Relaxed structures: Ca2SnGe2

One point defect at a time was put into Ca2SnGe2: Ca vacancy; Sn-on-Ca antisite. The perfect cell has 30 atoms. Its lattice was held, and the atoms relaxed.

Ca2SnGe2 (P4/mbm), relaxed in r2SCAN (VASP):
{"group": "P4/mbm", "cell": {"a": 7.409, "c": 4.47}, "sites": [["Ca", "4h", 0.1773, 0.3227, 0.5], ["Ge", "4g", 0.1187, 0.6187, 0], ["Sn", "2a", 0, 0, 0]]}

Ca2SnGe2 (P4/mbm), relaxed in PBEsol (GPAW):
{"group": "P4/mbm", "cell": {"a": 7.335, "c": 4.441}, "sites": [["Ca", "4h", 0.176, 0.324, 0.5], ["Ge", "4g", 0.1211, 0.6211, 0], ["Sn", "2a", 0, 0, 0]]}

A neutral Ca vacancy in Ca2SnGe2 (P4/mbm), 30-atom cell, relaxed in r2SCAN (VASP):
{"group": "Amm2", "cell": {"a": 13.41, "b": 10.478, "c": 10.478}, "sites": [["Ca", "2a", 0, 0, 0.8293], ["Ca", "4c", 0.3344, 0, 0.1775], ["Ca", "4c", 0.3348, 0, 0.8224], ["Ca", "4d", 0, 0.1786, 0.498], ["Ca", "8f", 0.334, 0.1775, 0.5], ["Ge", "2b", 0.5, 0, 0.3819], ["Ge", "2b", 0.5, 0, 0.6179], ["Ge", "4c", 0.1661, 0, 0.3808], ["Ge", "4c", 0.1662, 0, 0.6188], ["Ge", "4e", 0.5, 0.1181, 0.9996], ["Ge", "8f", 0.1674, 0.1181, 0.0003], ["Sn", "4e", 0.5, 0.25, 0.2501], ["Sn", "8f", 0.1622, 0.2474, 0.2499]]}

A neutral Ca vacancy in Ca2SnGe2 (P4/mbm), 30-atom cell, relaxed in PBEsol (GPAW):
{"group": "Amm2", "cell": {"a": 13.323, "b": 10.373, "c": 10.373}, "sites": [["Ca", "2a", 0, 0, 0.8308], ["Ca", "4c", 0.3345, 0, 0.1764], ["Ca", "4c", 0.3345, 0, 0.8238], ["Ca", "4d", 0, 0.1773, 0.4985], ["Ca", "8f", 0.3338, 0.1762, 0.4996], ["Ge", "2b", 0.5, 0, 0.3797], ["Ge", "2b", 0.5, 0, 0.6202], ["Ge", "4c", 0.1645, 0, 0.3773], ["Ge", "4c", 0.1664, 0, 0.621], ["Ge", "4e", 0.5, 0.1203, 0.9995], ["Ge", "8f", 0.1672, 0.1206, 0.0006], ["Sn", "4e", 0.5, 0.2499, 0.7498], ["Sn", "8f", 0.162, 0.2481, 0.2498]]}

A neutral Sn-on-Ca antisite in Ca2SnGe2 (P4/mbm), 30-atom cell, relaxed in r2SCAN (VASP):
{"group": "Amm2", "cell": {"a": 13.41, "b": 10.478, "c": 10.478}, "sites": [["Ca", "2a", 0, 0, 0.8264], ["Ca", "4c", 0.3349, 0, 0.1773], ["Ca", "4c", 0.3361, 0, 0.822], ["Ca", "4d", 0, 0.1799, 0.4985], ["Ca", "8f", 0.3342, 0.1774, 0.5005], ["Ge", "2b", 0.5, 0, 0.381], ["Ge", "2b", 0.5, 0, 0.6174], ["Ge", "4c", 0.1649, 0, 0.6177], ["Ge", "4c", 0.1691, 0, 0.3798], ["Ge", "4e", 0.5, 0.1186, 0.9996], ["Ge", "8f", 0.1683, 0.1187, 0.9996], ["Sn", "2a", 0, 0, 0.1778], ["Sn", "4e", 0.5, 0.2495, 0.2504], ["Sn", "8f", 0.167, 0.2463, 0.7516]]}

A neutral Sn-on-Ca antisite in Ca2SnGe2 (P4/mbm), 30-atom cell, relaxed in PBEsol (GPAW):
{"group": "Amm2", "cell": {"a": 13.323, "b": 10.373, "c": 10.373}, "sites": [["Ca", "2a", 0, 0, 0.8284], ["Ca", "4c", 0.335, 0, 0.1762], ["Ca", "4c", 0.3355, 0, 0.8232], ["Ca", "4d", 0, 0.1786, 0.4981], ["Ca", "8f", 0.3341, 0.1762, 0.5005], ["Ge", "2b", 0.5, 0, 0.379], ["Ge", "2b", 0.5, 0, 0.6199], ["Ge", "4c", 0.1648, 0, 0.6202], ["Ge", "4c", 0.1689, 0, 0.3775], ["Ge", "4e", 0.5, 0.1207, 0.9994], ["Ge", "8f", 0.1683, 0.1208, 0.0002], ["Sn", "2a", 0, 0, 0.1765], ["Sn", "4e", 0.5, 0.2496, 0.2501], ["Sn", "8f", 0.1668, 0.2472, 0.751]]}
